Cr8AlIn (P-1)

Cr8AlIn was built from Cr4Al (I4/m) by replacing 50% of the Al by In in an ordered pattern.

r2SCAN: meta-GGA DFT (our DFT code), gave the structure
HSE06: hybrid DFT (our DFT code), relaxed for itself
PBEsol: plane-wave DFT (our DFT code), relaxed for itself
MACE-MPA-0: machine-learned potential, relaxed for itself

Computing times, on virtual CPUs of a shared AMD EPYC server
Method | k-points | One run
r2SCAN (our DFT code) | 7×7×6 | 1.8 min on 1 CPU
r2SCAN (VASP) | 7×7×6 | not given
PBEsol (our DFT code) | 7×7×6 | 76 s on 1 CPU
r2SCAN-L (VASP) | 7×7×6 | not given
SCAN (VASP) | 7×7×6 | not given
HISS (our DFT code) | 7×7×6 | 2.3 min on 6 CPUs
HSE06 (our DFT code) | 7×7×6 | 2.1 min on 6 CPUs
MACE-MPA-0 | n/a | under 1 s on 1 CPU
One run is the wall time to compute the 10-atom cell from scratch, at fixed geometry with those k-points, plus any analysis of its bands, orbitals and charges, which differs between methods.

The properties listed below are for a state without spin. A further run found that under PBEsol a magnetic state lies lower, so the missing moment comes from the set-up and isn't that functional's prediction. Bulk Cr8AlIn was computed without spin, since parallel spins gain little or nothing in it. At its relaxed geometry under PBEsol, an antiparallel start keeps its moments and ends about 15 meV per magnetic atom lower, so the moment, gap and stability given are not the ground state's. HSE06 tends to make a metal's bands too wide and its moments too large, so a GGA is often nearer to measurement. The density of states is a broadened average over interpolated bands, and can be 20% or more from the value at the Fermi level itself.

Property | r2SCAN | HSE06 | PBEsol | MACE-MPA-0
Formation energy (eV/atom) | 0.320 | 0.944 | 0.120 | 0.148
Volume per atom (Å³) | 12.43 | 12.27 | 12.25 | 12.92
Bulk modulus (GPa) | n/a | 224 | 226 | 160
Density of states within 0.4 eV of E_F (states/eV per atom) | 0.65 | 0.42 | 0.72 | n/a
Shear modulus (GPa) | n/a | 134 | 108 | 88
Debye temperature from elasticity (K) | n/a | 604 | 545 | 495

It has no band gap in r2SCAN, and the states at the Fermi level are mainly Cr d. It has none in HISS or HSE06 either.

At 0 K, r2SCAN finds no imaginary vibration at the zone centre. In r2SCAN it is unstable against its elements, as long as it has no moment.

The crystal is triclinic (P-1). Its primitive cell in extended XYZ format, in Å:
10
Lattice="-3.2704 3.2655 1.4578 3.2683 3.2659 1.4522 0.005 0.001 -5.822" pbc="T T T"
In 0 0 0
Al 0.002 0 -2.911
Cr -0.713 4.459 1.422
Cr -0.744 4.455 -1.431
Cr 0.716 2.073 -4.334
Cr 0.747 2.078 -1.481
Cr 1.19 4.022 -0.027
Cr 1.199 3.963 -2.89
Cr -1.187 2.51 -2.885
Cr -1.196 2.569 -0.022